Monoclinic BaSrSb4O12 from first principles

The starting structure is that of SrSb2O6 (P-31m), with half of the Sr replaced by Ba in one ordered arrangement.

How was it computed?
VASP relaxed the cell in PBEsol, with PBE PAW potentials (O, Sr_sv, Sb, Ba_sv), a 520 eV cutoff, Gaussian smearing of 0.02 eV. That geometry also served for the hybrid HSE06@PBE (GPAW). A copy was also relaxed with the machine-learned potential MACE-MPA-0.

Computing times, on virtual CPUs of a shared server
Method | k-points | One run
PBEsol (VASP) | 4×2×4 | not given
HSE06@PBE (GPAW) | 2×1×2 | 1.9 min on 4 CPUs
MACE-MPA-0 | n/a | under 1 s on 1 CPU
One run is the wall time to compute the 18-atom cell from scratch, at fixed geometry with those k-points, plus any analysis of its bands, orbitals and charges, which differs between methods.

What does the calculation predict?
Property | Method and value
Band gap (eV) | PBEsol gives 2.92, HSE06@PBE gives 4.66
Formation energy (eV/atom) | PBEsol gives −2.003, MACE-MPA-0 gives −2.093
Volume per atom (Å³) | PBEsol gives 15.26, MACE-MPA-0 gives 15.74
Bulk modulus (GPa) | MACE-MPA-0 gives 85
Harmonic-mean electron mass (m_e) | PBEsol gives 0.407
Highest TO phonon at Γ (cm⁻¹) | PBEsol gives 665, MACE-MPA-0 gives 664

In PBEsol the gap is indirect; the valence edge is mainly O p; the conduction edge is mainly O p, Sb s and O s.

What is known of its stability?
At 0 K, PBEsol finds no imaginary vibration at the zone centre.

Where are the atoms?
The crystal is monoclinic, P2/m (No. 10), with a = 5.324 Å, b = 9.225 Å, c = 5.592 Å, β = 90.1°. Its sites are O 4o (0.191, 0.193, 0.302), 2m (0.611, 0, 0.298), 4o (0.690, 0.312, 0.295), 2n (0.125, 1/2, 0.299); Sr 1e (1/2, 1/2, 0); Sb 2k (0, 0.335, 1/2), 2l (1/2, 0.168, 1/2); Ba 1a (0, 0, 0). Ba has 6 O at 2.65 to 2.66 Å; Sr has 6 O at 2.60 Å; Sb has 6 O at 2.00 to 2.02 Å.